Crystal record: Mg3ZrSn2O9 (P-3m1)

Mg3ZrSn2O9 was modelled from Pb3ZrTi2O9 (P-3m1; itself made from PbTiO3 by substitution) by replacing Ti by Sn, then replacing Pb by Sr, then replacing Sr by Mg.

PBE: plane-wave DFT, gave the structure
SevenNet-l3i5: machine-learned potential, relaxed for itself
r2SCAN: meta-GGA DFT, relaxed for itself

Computing times, on virtual CPUs of a shared Intel Xeon (Granite Rapids) server
Method | k-points | One run
PBE | 5×5×4 | 26 s on 1 CPU
r2SCAN | 5×5×4 | 51 s on 1 CPU
SevenNet-l3i5 | n/a | 1.1 s on 1 CPU
One run is the wall time to compute the 15-atom cell from scratch, at fixed geometry with those k-points, plus any analysis of its bands, orbitals and charges, which differs between methods.

An atom moved by 1.0 Å as the cell relaxed, so its bonds may not be those that it was built with. A machine-learned potential finds that this structure, once disturbed, distorts and gains at least 451 meV per atom.

The crystal is trigonal, P-3m1 (No. 164), with a = 5.760 Å, c = 7.217 Å. Its sites are O 6i (0.1547, 0.3094, 0.310), 3e (0, 1/2, 0); Sn 2d (1/3, 2/3, 0.200); Zr 1b (0, 0, 1/2); Mg 2d (2/3, 1/3, 0.184), 1a (0, 0, 0).

Property | Method and value
Band gap (eV) | PBE gives 1.41, r2SCAN gives 2.10
Formation energy (eV/atom) | PBE gives −1.893, SevenNet-l3i5 gives −1.903, r2SCAN gives −2.119
Volume per atom (Å³) | PBE gives 13.83, SevenNet-l3i5 gives 13.88, r2SCAN gives 13.37
Harmonic-mean electron mass (m_e) | PBE gives 0.314, r2SCAN gives 0.354
Harmonic-mean hole mass (m_e) | PBE gives 1.78, r2SCAN gives 1.70
Highest TO phonon at Γ (cm⁻¹) | PBE gives 889, SevenNet-l3i5 gives 890

In PBE the gap is indirect; the valence edge is mainly O p; the conduction edge is mainly Mg s and O s.

At 0 K, PBE finds it unstable, with imaginary vibration at the zone centre (down to 255i cm⁻¹).